Monoclinic K2TeSOF4 from first principles

This crystal was modelled from Rb2TeO2F4 (C2/m) by replacing 50% of the O by S in an ordered pattern, then replacing Rb by K.

Method
The geometry is from r2SCAN (our DFT code, 500 eV cutoff) under symmetry constraints. Single-point runs followed with the hybrid HSE06 (our DFT code). Values from PBEsol (our DFT code) follow a separate relaxation.

Computing times, on virtual CPUs of a shared AMD EPYC server
Method | k-points | One run
r2SCAN (our DFT code) | 4×4×5 | 56 s on 1 CPU
PBEsol (our DFT code) | 4×4×5 | 25 s on 1 CPU
r2SCAN+D4 (our DFT code) | 4×4×5 | 86 s on 1 CPU
HSE06 (our DFT code) | 3×3×3 | 48 s on 1 CPU
DD-RSH-CAM+SOC (our DFT code) | 3×3×3 | 4.6 min on 2 CPUs
One run is the wall time to compute the 9-atom cell from scratch, at fixed geometry with those k-points, plus any analysis of its bands, orbitals and charges, which differs between methods. One run of DD-RSH-CAM+SOC (our DFT code) leaves out the run for its permittivity. Semilocal runs correct the energies, forces and stresses of HSE06 (our DFT code) for a coarse k-mesh, and a single run's time leaves them out.

The cell's proportions changed by 36% as it relaxed. Spin-orbit coupling is left out of the properties listed below, though the crystal holds Te. The formation energy's elemental references include the S8 molecule. The HSE06 k-mesh is coarse, which can put its gap about 0.05 eV off.

Properties
Method | Band gap (eV) | Formation energy (eV/atom) | Volume per atom (Å³) | Mean static permittivity
r2SCAN | 2.64 | −1.999 | 20.24 | 5.7
HSE06 | 3.54 | n/a | n/a | n/a
PBEsol | 2.05 | −1.852 | 20.44 | 6.7

In r2SCAN the gap is indirect; the valence edge is mainly S p. The hybrid DD-RSH-CAM+SOC in our DFT code disagrees on the band gap, giving 6.22 eV. OFR2 in the program VASP has no result, as it relaxes the crystal to another structure. The machine-learned potential SevenNet-l3i5+D3(BJ) has no result, as it relaxes the crystal to another structure.

Stability
At 0 K, r2SCAN finds no imaginary vibration at the zone centre.

Structure
{"space_group": "Cm (No. 8)", "abc_angstrom": [12.542, 5.666, 5.414], "angles": [90, 108.73, 90], "sites": [["S", "2a", 0.1389, 0, 0.8662], ["O", "2a", 0.8689, 0, 0.129], ["F", "4b", 0.056, 0.2525, 0.2589], ["F", "4b", 0.4084, 0.2609, 0.7525], ["K", "2a", 0.3783, 0, 0.3154], ["K", "2a", 0.6973, 0, 0.6556], ["Te", "2a", 0.9878, 0, 0.011]]}